Relaxed structures: CaSrSn2Se6

The crystal structure of CaSrSn2Se6 was changed from Imm2 to Fm-3m or P4/mmm. The composition was held, and the atoms and the lattice relaxed within each structure's symmetry.

CaSrSn2Se6 (Fm-3m), unstable to distortion according to a learned potential, relaxed in PBEsol (VASP):
{"group": "Fm-3m", "cell": {"a": 10.459}, "sites": [["Ca", "4b", 0, 0, 0.5], ["Se", "24d", 0, 0.25, 0.25], ["Sn", "8c", 0.25, 0.25, 0.25], ["Sr", "4a", 0, 0, 0]]}

CaSrSn2Se6 (P4/mmm), unstable to distortion according to a learned potential, relaxed in PBEsol (VASP):
{"group": "P4/mmm", "cell": {"a": 5.188, "c": 10.625}, "sites": [["Ca", "1c", 0.5, 0.5, 0], ["Se", "1a", 0, 0, 0], ["Se", "1b", 0, 0, 0.5], ["Se", "4i", 0, 0.5, 0.29], ["Sn", "2g", 0, 0, 0.2464], ["Sr", "1d", 0.5, 0.5, 0.5]]}
